NaLiGaSbS4 (P2/m)

NaLiGaSbS4 was derived from Na2ScSbTe4 (P2/m) by replacing Te by S, then replacing 50% of the Na by Li in an ordered pattern, then replacing Sc by Ga.

How was it computed?
HSE06: hybrid DFT (VASP), gave the structure
r2SCAN: meta-GGA DFT (VASP), relaxed for itself
PET-OMAD-S: machine-learned potential, relaxed for itself

Computing times, on virtual CPUs of a shared Intel Xeon server
Method | k-points | One run
HSE06 (VASP) | 3×4×3 | 4 min on 12 CPUs
r2SCAN (VASP) | 4×7×4 | 4 min on 1 CPU
HLE17 (VASP) | 4×7×4 | 28 min on 1 CPU
revPBE0 (VASP) | 2×4×2 | 2.3 min on 6 CPUs
PET-OMAD-S | n/a | under 1 s on 1 CPU
One run is the wall time to compute the 8-atom cell from scratch, at fixed geometry with those k-points, plus any analysis of its bands, orbitals and charges, which differs between methods. Semilocal runs correct the energies, forces and stresses of HSE06 (VASP) for a coarse k-mesh, and a single run's time leaves them out.

Spin-orbit coupling is left out of the properties listed below, though the crystal holds Sb. The formation energy's elemental references include the S8 molecule. The HSE06 k-mesh is coarse, which can put its gap about 0.05 eV off.

Where are the atoms?
The crystal is monoclinic (P2/m). Its primitive cell in extended XYZ format, in Å:
8
Lattice="6.5315 0 0.0138 0 3.7239 0 -2.1363 0 6.361" pbc="T T T"
Li 0 0 0
Na 3.266 1.862 0.007
Ga -1.068 1.862 3.18
Sb 2.198 0 3.187
S -0.137 0 4.585
S 4.532 0 1.79
S 0.917 1.862 1.678
S 3.478 1.862 4.697

What is known of its stability?
At 0 K, PET-OMAD-S finds it unstable, with imaginary vibration in a supercell of 64 atoms (down to 26i cm⁻¹).

What does the calculation predict?
Property | HSE06 | r2SCAN | PET-OMAD-S
Band gap (eV) | 0.90 | 0.49 | n/a
Formation energy (eV/atom) | −0.768 | −0.862 | −0.776
Volume per atom (Å³) | 19.35 | 19.38 | 19.07
Bulk modulus (GPa) | n/a | n/a | 48
Harmonic-mean electron mass (m_e) | 0.434 | 0.456 | n/a
Harmonic-mean hole mass (m_e) | 0.51 | 0.54 | n/a

In HSE06 the gap is indirect. revPBE0 typically makes a semiconductor's gap 0.6 eV too wide. The hybrid revPBE0 in the program VASP disagrees on the band gap, giving 1.64 eV. PBEsol in the program GPAW disagrees on the band gap, giving 0.17 eV.